Relaxed structures: ReCl6

Hydrostatic pressure was applied to ReCl6. The atoms and the lattice relaxed at each pressure.

ReCl6 (R-3), at 2 GPa, spin-polarized, relaxed in r2SCAN+rVV10 (VASP):
{"group": "R-3", "cell": {"a": 5.774, "c": 15.852}, "sites": [["Cl", "18f", 0.0032, 0.3242, 0.0826], ["Re", "3a", 0, 0, 0]]}

ReCl6 (R-3), at 2 GPa, spin-polarized, relaxed in rev-vdW-DF2 (VASP):
{"group": "R-3", "cell": {"a": 5.769, "c": 15.819}, "sites": [["Cl", "18f", 0.0023, 0.6767, 0.083], ["Re", "3a", 0, 0, 0]]}

ReCl6 (R-3), at 4 GPa, spin-polarized, relaxed in r2SCAN+rVV10 (VASP):
{"group": "R-3", "cell": {"a": 5.674, "c": 15.605}, "sites": [["Cl", "18f", 0.0021, 0.3285, 0.0836], ["Re", "3a", 0, 0, 0]]}

ReCl6 (R-3), at 4 GPa, spin-polarized, relaxed in rev-vdW-DF2 (VASP):
{"group": "R-3", "cell": {"a": 5.664, "c": 15.571}, "sites": [["Cl", "18f", 0.0016, 0.3304, 0.084], ["Re", "3a", 0, 0, 0]]}

ReCl6 (R-3), at 6 GPa, spin-polarized, relaxed in r2SCAN+rVV10 (VASP):
{"group": "R-3", "cell": {"a": 5.599, "c": 15.419}, "sites": [["Cl", "18f", 0.0014, 0.3363, 0.751], ["Re", "3a", 0, 0, 0]]}

ReCl6 (R-3), at 6 GPa, spin-polarized, relaxed in rev-vdW-DF2 (VASP):
{"group": "R-3", "cell": {"a": 5.585, "c": 15.38}, "sites": [["Cl", "18f", 0.0004, 0.3328, 0.582], ["Re", "3a", 0, 0, 0]]}
